Relaxed structures: SiS2

Sheets with different numbers of (001) layers were taken from layered SiS2, stacked as in the bulk. Each sheet stands free in vacuum, and its atoms and in-plane lattice relaxed.

A sheet of SiS2 (P42/nmc), 1 layer, relaxed in r2SCAN+D3(BJ) (VASP):
3
Lattice="3.3533 0 0 0 3.3533 0 0 0 15.7078" pbc="T T F"
S 0 1.677 6.515
Si 1.677 1.677 7.854
S 1.677 0 9.193

A sheet of SiS2 (P42/nmc), 1 layer, relaxed in PBE+D3(BJ) (VASP):
3
Lattice="3.3486 0 0 0 3.3486 0 0 0 15.7078" pbc="T T F"
S 0 1.674 6.498
Si 1.674 1.674 7.854
S 1.674 0 9.209

A sheet of SiS2 (P42/nmc), 2 layers, relaxed in r2SCAN+D3(BJ) (VASP):
6
Lattice="3.3525 0 0 0 3.3557 0 0 0 21.1837" pbc="T T F"
S 0 1.678 6.481
Si 1.676 1.678 7.819
S 1.676 0 9.156
S 0 1.678 12.027
Si 0 0 13.364
S 1.676 0 14.703

A sheet of SiS2 (P42/nmc), 2 layers, relaxed in PBE+D3(BJ) (VASP):
6
Lattice="3.3475 0 0 0 3.3505 0 0 0 21.1837" pbc="T T F"
S 0 1.675 6.485
Si 1.674 1.675 7.84
S 1.674 0 9.193
S 0 1.675 11.99
Si 0 0 13.344
S 1.674 0 14.699

A sheet of SiS2 (P42/nmc), 3 layers, relaxed in r2SCAN+D3(BJ) (VASP):
9
Lattice="3.3543 0 0 0 3.3543 0 0 0 26.6595" pbc="T T F"
S 0 1.677 6.445
Si 1.677 1.677 7.783
S 1.677 0 9.121
S 0 1.677 11.993
Si 0 0 13.33
S 1.677 0 14.667
S 0 1.677 17.539
Si 1.677 1.677 18.876
S 1.677 0 20.214

A sheet of SiS2 (P42/nmc), 3 layers, relaxed in PBE+D3(BJ) (VASP):
9
Lattice="3.3496 0 0 0 3.3496 0 0 0 26.6595" pbc="T T F"
S 0 1.675 6.496
Si 1.675 1.675 7.851
S 1.675 0 9.204
S 0 1.675 11.977
Si 0 0 13.33
S 1.675 0 14.682
S 0 1.675 17.455
Si 1.675 1.675 18.809
S 1.675 0 20.163

A sheet of SiS2 (P42/nmc), 4 layers, relaxed in r2SCAN+D3(BJ) (VASP):
12
Lattice="3.3537 0 0 0 3.3552 0 0 0 32.1354" pbc="T T F"
S 0 1.678 6.42
Si 1.677 1.678 7.758
S 1.677 0 9.095
S 0 1.678 11.964
Si 0 0 13.3
S 1.677 0 14.637
S 0 1.678 17.499
Si 1.677 1.678 18.835
S 1.677 0 20.172
S 0 1.678 23.04
Si 0 0 24.378
S 1.677 0 25.716

A sheet of SiS2 (P42/nmc), 4 layers, relaxed in PBE+D3(BJ) (VASP):
12
Lattice="3.3488 0 0 0 3.3504 0 0 0 32.1354" pbc="T T F"
S 0 1.675 6.509
Si 1.674 1.675 7.863
S 1.674 0 9.217
S 0 1.675 11.987
Si 0 0 13.339
S 1.674 0 14.692
S 0 1.675 17.444
Si 1.674 1.675 18.796
S 1.674 0 20.148
S 0 1.675 22.918
Si 0 0 24.272
S 1.674 0 25.627
